Relaxed structures: In4TeS3

The amount of Ge in In4TeS3 was varied, by putting it in place of one In atom (site 3 of 4) in cells of 32, 16 and 8 atoms. In each cell the atoms and the lattice relaxed.

In4TeS3 (Pm), relaxed in r2SCAN+D3(BJ)-ATM:
{"group": "Pm", "cell": {"a": 4.727, "b": 4.073, "c": 10.92, "beta": 91.07}, "sites": [["In", "1a", 0.1276, 0, 0.8731], ["In", "1a", 0.9402, 0, 0.1175], ["In", "1b", 0.3557, 0.5, 0.3934], ["In", "1b", 0.6202, 0.5, 0.6233], ["S", "1a", 0.0336, 0, 0.3499], ["S", "1a", 0.9458, 0, 0.6546], ["S", "1b", 0.4543, 0.5, 0.8403], ["Te", "1b", 0.5226, 0.5, 0.1478]]}

In4TeS3 (Pm), relaxed in r2SCAN0:
{"group": "Pm", "cell": {"a": 5.032, "b": 4.056, "c": 10.751, "beta": 91.53}, "sites": [["In", "1a", 0.1301, 0, 0.8752], ["In", "1a", 0.9291, 0, 0.1176], ["In", "1b", 0.3655, 0.5, 0.3915], ["In", "1b", 0.6183, 0.5, 0.6243], ["S", "1a", 0.0693, 0, 0.3459], ["S", "1a", 0.9151, 0, 0.6611], ["S", "1b", 0.4227, 0.5, 0.8353], ["Te", "1b", 0.5498, 0.5, 0.149]]}

In4TeS3 (Pm), relaxed in HSE06:
{"group": "Pm", "cell": {"a": 5.143, "b": 4.078, "c": 10.775, "beta": 91.85}, "sites": [["In", "1a", 0.1277, 0, 0.8752], ["In", "1a", 0.9312, 0, 0.1186], ["In", "1b", 0.3724, 0.5, 0.3895], ["In", "1b", 0.614, 0.5, 0.6259], ["S", "1a", 0.0803, 0, 0.3454], ["S", "1a", 0.9044, 0, 0.6629], ["S", "1b", 0.413, 0.5, 0.835], ["Te", "1b", 0.5569, 0.5, 0.1475]]}

Ge substituting for In (site 3 of 4) in In4TeS3 (Pm), 6.25% Ge, spin-polarized, relaxed in r2SCAN:
32
Lattice="9.7236 0 0.0734 4.8618 8.1294 0.0367 -4.7916 0 10.9112" pbc="T T T"
In 0.651 0 1.387
In 5.332 0 1.428
In 5.497 4.087 1.447
In 10.359 4.042 1.484
S 2.183 2.024 1.807
S 6.967 2.022 1.823
S 7.045 6.105 1.843
S 11.829 6.108 1.86
S -0.306 0 3.729
S 9.421 4.046 3.839
S 4.559 4.083 3.802
S 4.566 0 3.887
In 3.012 6.109 4.127
In 3.046 2.037 4.171
In 7.874 2.021 4.164
In 7.908 6.092 4.208
In 6.669 1.999 6.697
In 1.788 2.06 6.663
In 1.807 6.13 6.66
In 6.65 6.069 6.7
S 0.24 0 7.007
S 5.13 0 7.224
S 5.163 4.015 7.196
S 0.302 4.115 7.159
Te -2.068 1.926 9.288
Te 2.794 6.203 9.324
Ge -0.183 0 9.414
Te 2.609 2.055 9.358
Te 7.471 6.075 9.395
In 4.549 0 9.727
In -0.237 4.067 9.67
In 4.625 4.063 9.707

Ge substituting for In (site 3 of 4) in In4TeS3 (Pm), 6.25% Ge, spin-polarized, relaxed in PBEsol (doubtful: it relaxed to a cell whose proportions differ from the given one's by over 8%):
32
Lattice="8.8697 0 0.0418 4.4348 8.0967 0.0209 -4.4067 0 10.9666" pbc="T T T"
In 0.532 0 1.441
In 4.808 0 1.422
In 9.387 4.01 1.484
In 4.952 4.087 1.463
S 2.183 2.007 1.722
S 6.52 2.021 1.712
S 6.617 6.089 1.743
S 10.955 6.075 1.733
S -0.116 0 3.879
S 4.344 0 3.942
S 8.765 4.027 3.929
S 4.33 4.07 3.908
In 7.152 2.017 4.145
In 2.717 6.08 4.124
In 2.77 2.025 4.17
In 7.205 6.072 4.19
In 6.024 1.996 6.681
In 1.569 2.051 6.669
In 6.003 6.046 6.69
In 1.589 6.1 6.66
S 0.001 0 7.062
S 4.449 0 7.141
S 4.467 4.002 7.128
S 0.032 4.095 7.107
Te -2.079 1.956 9.369
Te 2.197 2.009 9.414
Te 2.356 6.141 9.39
Te 6.631 6.088 9.435
Ge -0.14 0 9.523
In 4.27 0 9.721
In 4.286 4.018 9.706
In -0.149 4.079 9.685

Ge substituting for In (site 3 of 4) in In4TeS3 (Pm), 6.25% Ge, spin-polarized, relaxed in r2SCAN+D3(BJ)-ATM:
32
Lattice="9.3667 0 0.0593 4.6833 8.1066 0.0297 -4.6317 0 10.9376" pbc="T T T"
In 0.619 0 1.401
In 5.135 0 1.415
In 5.286 4.081 1.446
In 9.969 4.026 1.476
S 2.18 2.016 1.784
S 6.784 2.018 1.788
S 6.864 6.09 1.813
S 11.467 6.089 1.818
S -0.225 0 3.777
S 4.463 4.072 3.835
S 4.477 0 3.898
S 9.147 4.034 3.865
In 2.899 6.09 4.136
In 2.94 2.028 4.18
In 7.582 2.017 4.166
In 7.623 6.079 4.21
In 6.393 1.997 6.688
In 1.693 2.051 6.664
In 1.709 6.11 6.659
In 6.376 6.056 6.693
S 0.136 0 7.023
S 0.194 4.098 7.148
S 4.847 0 7.202
S 4.878 4.008 7.177
Te -2.083 1.933 9.319
Te 2.6 6.174 9.349
Te 2.437 2.041 9.375
Te 7.12 6.066 9.405
Ge -0.195 0 9.455
In 4.403 0 9.738
In 4.463 4.049 9.717
In -0.221 4.057 9.687

Ge substituting for In (site 3 of 4) in In4TeS3 (Pm), 6.25% Ge, spin-polarized, relaxed in r2SCAN0:
32
Lattice="9.9309 0 0.0825 4.9655 8.0741 0.0412 -4.8826 0 10.7802" pbc="T T T"
In 0.671 0 1.355
In 5.447 0 1.429
In 5.618 4.057 1.424
In 10.584 4.017 1.466
S 2.16 2.013 1.81
S 7.045 2.005 1.84
S 7.125 6.061 1.851
S 12.01 6.069 1.881
S -0.377 0 3.639
S 4.592 4.057 3.727
S 4.594 0 3.834
S 9.558 4.017 3.768
In 3.107 2.029 4.122
In 8.046 2.005 4.122
In 3.08 6.069 4.081
In 8.072 6.045 4.164
In 1.847 2.049 6.592
In 6.841 1.983 6.637
In 6.813 6.025 6.633
In 1.875 6.091 6.596
S 0.322 0 6.923
S 5.358 3.982 7.146
S 0.393 4.092 7.105
S 5.328 0 7.174
Te -2.029 1.9 9.166
Te 2.729 2.039 9.243
Te 2.936 6.174 9.207
Ge -0.158 0 9.294
Te 7.694 6.035 9.284
In 4.633 0 9.62
In -0.26 4.044 9.562
In 4.705 4.03 9.603

Ge substituting for In (site 3 of 4) in In4TeS3 (Pm), 6.25% Ge, spin-polarized, relaxed in HSE06:
32
Lattice="10.0633 0 0.1006 5.0317 8.1164 0.0503 -4.9277 0 10.8037" pbc="T T T"
In 0.674 0 1.363
In 5.522 0 1.44
In 5.69 4.08 1.442
In 10.721 4.037 1.492
S 2.168 2.022 1.813
S 7.123 2.02 1.853
S 7.2 6.095 1.863
S 12.154 6.096 1.903
S -0.406 0 3.645
S 4.633 4.077 3.741
S 4.631 0 3.847
S 9.665 4.039 3.791
In 3.141 2.04 4.127
In 8.146 2.017 4.137
In 3.114 6.099 4.087
In 8.173 6.076 4.177
In 1.901 2.063 6.627
In 1.932 6.124 6.636
In 6.964 1.992 6.686
In 6.932 6.053 6.677
S 0.371 0 6.942
S 0.437 4.117 7.131
S 5.437 0 7.207
S 5.469 3.999 7.181
Te -2.015 1.901 9.201
Ge -0.114 0 9.312
Te 2.789 2.049 9.29
Te 7.821 6.067 9.34
Te 3.016 6.216 9.251
In -0.243 4.065 9.585
In 4.789 4.051 9.635
In 4.716 0 9.65

Ge substituting for In (site 3 of 4) in In4TeS3 (Pm), 12.5% Ge, relaxed in r2SCAN:
16
Lattice="-4.6655 -4.0548 -0.0052 4.6655 -4.0548 0.0052 -0.0145 4.0548 11.085" pbc="T T T"
In 0.377 -4.055 1.432
In 0.592 0 1.46
S 2.097 -2.058 1.785
S -2.568 -1.997 1.78
S -0.266 -4.055 3.937
S -0.235 0 3.856
In -1.804 -2.023 4.18
In 2.861 -2.032 4.185
In 1.667 -2.055 6.716
In -2.998 -2 6.711
S 0.131 -4.055 7.244
S 0.138 0 7.15
Te 2.522 -2.082 9.439
Te -2.143 -1.972 9.434
Ge -0.31 0 9.552
In -0.177 -4.055 9.817

Ge substituting for In (site 3 of 4) in In4TeS3 (Pm), 12.5% Ge, relaxed in PBEsol:
16
Lattice="-4.3606 -4.0367 -0.0102 4.3606 -4.0367 0.0102 -0.0016 4.0367 11.0613" pbc="T T T"
In 0.332 -4.037 1.439
In 0.477 0 1.478
S -2.247 -2.009 1.698
S 2.113 -2.027 1.708
S -0.084 0 3.942
S -0.088 -4.037 3.981
In -1.687 -2.027 4.155
In 2.673 -2.01 4.165
In -2.807 -1.994 6.694
In 1.554 -2.043 6.704
S -0.017 0 7.113
S -0.018 -4.037 7.181
Te -2.118 -1.99 9.452
Te 2.243 -2.047 9.463
Ge -0.233 0 9.531
In -0.105 -4.037 9.788

Ge substituting for In (site 3 of 4) in In4TeS3 (Pm), 12.5% Ge, relaxed in r2SCAN+D3(BJ)-ATM:
16
Lattice="-4.5243 -4.0433 -0.0049 4.5243 -4.0433 0.0049 -0.0149 4.0433 11.0917" pbc="T T T"
In 0.357 -4.043 1.425
In 0.546 0 1.468
S -2.43 -1.996 1.759
S 2.094 -2.047 1.764
S -0.194 -4.043 3.947
S -0.17 0 3.891
In -1.751 -2.022 4.182
In 2.774 -2.022 4.187
In -2.914 -1.996 6.712
In 1.61 -2.047 6.717
S 0.066 -4.043 7.233
S 0.072 0 7.153
Te -2.131 -1.978 9.45
Te 2.393 -2.066 9.455
Ge -0.299 0 9.567
In -0.142 -4.043 9.824

Ge substituting for In (site 3 of 4) in In4TeS3 (Pm), 25% Ge, relaxed in r2SCAN:
8
Lattice="0 3.992 0 -4.6175 0 0.1006 -0.3167 0 11.0916" pbc="T T T"
In -4.345 0 1.554
S -2.677 1.996 1.843
S -0.35 0 3.973
In -1.936 1.996 4.244
In -3.116 1.996 6.775
S -4.687 0 7.249
Te -2.227 1.996 9.511
Ge -0.4 0 9.621

Ge substituting for In (site 3 of 4) in In4TeS3 (Pm), 25% Ge, relaxed in PBEsol (doubtful: it relaxed to a cell whose proportions differ from the given one's by over 8%):
8
Lattice="0 4.0012 0 -4.1394 0 0.0058 -0.0529 0 11.2419" pbc="T T T"
In -4 0 1.482
S -2.086 2.001 1.691
S -4.155 0 4.067
In -1.675 2.001 4.211
In -2.592 2.001 6.84
S -0.087 0 7.3
Ge -0.129 0 9.744
Te -2.045 2.001 9.656

Ge substituting for In (site 3 of 4) in In4TeS3 (Pm), 25% Ge, relaxed in r2SCAN+D3(BJ)-ATM:
8
Lattice="0 3.99 0 -4.4349 0 0.0741 -0.2395 0 11.1303" pbc="T T T"
In -4.186 0 1.526
S -2.475 1.995 1.798
S -0.243 0 3.992
In -1.842 1.995 4.236
In -2.94 1.995 6.79
S -4.517 0 7.263
Te -2.164 1.995 9.551
Ge -0.332 0 9.662
